Relaxed structures: GaAl3N2P2

In GaAl3N2P2, every Ga atom was replaced by B or In. Each began in the structure of GaAl3N2P2, and the atoms and the lattice relaxed within its symmetry.

GaAl3N2P2 (P3m1), relaxed in LAK (VASP):
{"group": "P3m1", "cell": {"a": 3.527, "c": 11.573}, "sites": [["Al", "1a", 0, 0, 0.2518], ["Al", "1c", "2/3", "1/3", 0.5405], ["Al", "1c", "2/3", "1/3", 0.9642], ["Ga", "1a", 0, 0, 0.7531], ["N", "1a", 0, 0, 0.9222], ["N", "1c", "2/3", "1/3", 0.7047], ["P", "1a", 0, 0, 0.4555], ["P", "1c", "2/3", "1/3", 0.1681]]}

BAl3N2P2 (P3m1), unstable to distortion according to a learned potential, relaxed in PBEsol (VASP):
{"group": "P3m1", "cell": {"a": 3.468, "c": 10.818}, "sites": [["Al", "1a", 0, 0, 0.2473], ["Al", "1c", "2/3", "1/3", 0.5619], ["Al", "1c", "2/3", "1/3", 0.9267], ["B", "1a", 0, 0, 0.7721], ["N", "1a", 0, 0, 0.9039], ["N", "1c", "2/3", "1/3", 0.7353], ["P", "1a", 0, 0, 0.4634], ["P", "1c", "2/3", "1/3", 0.1494]]}

BAl3N2P2 (P3m1), unstable to distortion according to a learned potential, relaxed in LAK (VASP):
{"group": "P3m1", "cell": {"a": 3.532, "c": 10.712}, "sites": [["Al", "1a", 0, 0, 0.2442], ["Al", "1c", "2/3", "1/3", 0.5574], ["Al", "1c", "2/3", "1/3", 0.9274], ["B", "1a", 0, 0, 0.7749], ["N", "1a", 0, 0, 0.9058], ["N", "1c", "2/3", "1/3", 0.7344], ["P", "1a", 0, 0, 0.464], ["P", "1c", "2/3", "1/3", 0.152]]}

InAl3N2P2 (P3m1), relaxed in PBEsol (VASP):
{"group": "P3m1", "cell": {"a": 3.583, "c": 11.845}, "sites": [["Al", "1a", 0, 0, 0.2528], ["Al", "1c", "2/3", "1/3", 0.5332], ["Al", "1c", "2/3", "1/3", 0.9735], ["In", "1a", 0, 0, 0.75], ["N", "1a", 0, 0, 0.9341], ["N", "1c", "2/3", "1/3", 0.6924], ["P", "1a", 0, 0, 0.4514], ["P", "1c", "2/3", "1/3", 0.1726]]}

InAl3N2P2 (P3m1), relaxed in LAK (VASP):
{"group": "P3m1", "cell": {"a": 3.619, "c": 11.88}, "sites": [["Al", "1a", 0, 0, 0.2527], ["Al", "1c", "2/3", "1/3", 0.5307], ["Al", "1c", "2/3", "1/3", 0.9768], ["In", "1a", 0, 0, 0.7489], ["N", "1a", 0, 0, 0.9348], ["N", "1c", "2/3", "1/3", 0.6894], ["P", "1a", 0, 0, 0.4514], ["P", "1c", "2/3", "1/3", 0.1754]]}

InAl3N2P2 (P3m1), held on the lattice of GaAl3N2P2, relaxed in r2SCAN (VASP):
{"group": "P3m1", "cell": {"a": 3.501, "c": 11.536}, "sites": [["Al", "1a", 0, 0, 0.2526], ["Al", "1c", "2/3", "1/3", 0.5324], ["Al", "1c", "2/3", "1/3", 0.9739], ["In", "1a", 0, 0, 0.7502], ["N", "1a", 0, 0, 0.9359], ["N", "1c", "2/3", "1/3", 0.6922], ["P", "1a", 0, 0, 0.4505], ["P", "1c", "2/3", "1/3", 0.1723]]}

InAl3N2P2 (P3m1), held on the lattice of GaAl3N2P2, relaxed in PBEsol (VASP):
{"group": "P3m1", "cell": {"a": 3.491, "c": 11.57}, "sites": [["Al", "1a", 0, 0, 0.2529], ["Al", "1c", "2/3", "1/3", 0.5336], ["Al", "1c", "2/3", "1/3", 0.9725], ["In", "1a", 0, 0, 0.7509], ["N", "1a", 0, 0, 0.9357], ["N", "1c", "2/3", "1/3", 0.6935], ["P", "1a", 0, 0, 0.4502], ["P", "1c", "2/3", "1/3", 0.1707]]}

InAl3N2P2 (P3m1), held on the lattice of GaAl3N2P2, relaxed in LAK (VASP):
{"group": "P3m1", "cell": {"a": 3.526, "c": 11.575}, "sites": [["Al", "1a", 0, 0, 0.2526], ["Al", "1c", "2/3", "1/3", 0.5313], ["Al", "1c", "2/3", "1/3", 0.9755], ["In", "1a", 0, 0, 0.7492], ["N", "1a", 0, 0, 0.9361], ["N", "1c", "2/3", "1/3", 0.6909], ["P", "1a", 0, 0, 0.4507], ["P", "1c", "2/3", "1/3", 0.1737]]}
